Relaxed structures: LaSF

Biaxial strain was applied to LaSF in the (001) plane. Positive strain is tensile. The atoms and the rest of the lattice relaxed, so that the only stress is the imposed one.

LaSF (P4/nmm), relaxed in LDA (CP2K):
{"group": "P4/nmm", "origin": 2, "cell": {"a": 3.989, "c": 6.845}, "sites": [["F", "2a", 0.25, 0.75, 0], ["La", "2c", 0.25, 0.25, 0.7708], ["S", "2c", 0.25, 0.25, 0.3487]]}

LaSF (P4/nmm), -1.5% biaxial strain in the (001) plane, relaxed in PBEsol (VASP):
{"group": "P4/nmm", "origin": 2, "cell": {"a": 3.941, "c": 7.008}, "sites": [["F", "2a", 0.25, 0.75, 0], ["La", "2c", 0.25, 0.25, 0.7698], ["S", "2c", 0.25, 0.25, 0.3527]]}

LaSF (P4/nmm), -1.5% biaxial strain in the (001) plane, relaxed in LDA (CP2K):
{"group": "P4/nmm", "origin": 2, "cell": {"a": 3.929, "c": 6.955}, "sites": [["F", "2a", 0.25, 0.75, 0], ["La", "2c", 0.25, 0.25, 0.7709], ["S", "2c", 0.25, 0.25, 0.3518]]}

LaSF (P4/nmm), +1.5% biaxial strain in the (001) plane, relaxed in PBEsol (VASP):
{"group": "P4/nmm", "origin": 2, "cell": {"a": 4.061, "c": 6.79}, "sites": [["F", "2a", 0.25, 0.75, 0], ["La", "2c", 0.25, 0.25, 0.7699], ["S", "2c", 0.25, 0.25, 0.3473]]}

LaSF (P4/nmm), +1.5% biaxial strain in the (001) plane, relaxed in LDA (CP2K):
{"group": "P4/nmm", "origin": 2, "cell": {"a": 4.049, "c": 6.736}, "sites": [["F", "2a", 0.25, 0.75, 0], ["La", "2c", 0.25, 0.25, 0.7711], ["S", "2c", 0.25, 0.25, 0.3456]]}

LaSF (P4/nmm), +3% biaxial strain in the (001) plane, relaxed in PBEsol (VASP):
{"group": "P4/nmm", "origin": 2, "cell": {"a": 4.121, "c": 6.682}, "sites": [["F", "2a", 0.25, 0.75, 0], ["La", "2c", 0.25, 0.25, 0.7707], ["S", "2c", 0.25, 0.25, 0.3446]]}

LaSF (P4/nmm), +3% biaxial strain in the (001) plane, relaxed in LDA (CP2K):
{"group": "P4/nmm", "origin": 2, "cell": {"a": 4.109, "c": 6.626}, "sites": [["F", "2a", 0.25, 0.75, 0], ["La", "2c", 0.25, 0.25, 0.7719], ["S", "2c", 0.25, 0.25, 0.3426]]}

LaSF (P4/nmm), +3% biaxial strain in the (001) plane, other dimensions held, relaxed in PBEsol (VASP):
{"group": "P4/nmm", "origin": 2, "cell": {"a": 4.121, "c": 6.898}, "sites": [["F", "2a", 0.25, 0.75, 0], ["La", "2c", 0.25, 0.25, 0.77], ["S", "2c", 0.25, 0.25, 0.3476]]}

LaSF (P4/nmm), +3% biaxial strain in the (001) plane, other dimensions held, relaxed in LDA (CP2K):
{"group": "P4/nmm", "origin": 2, "cell": {"a": 4.109, "c": 6.844}, "sites": [["F", "2a", 0.25, 0.75, 0], ["La", "2c", 0.25, 0.25, 0.7714], ["S", "2c", 0.25, 0.25, 0.3459]]}
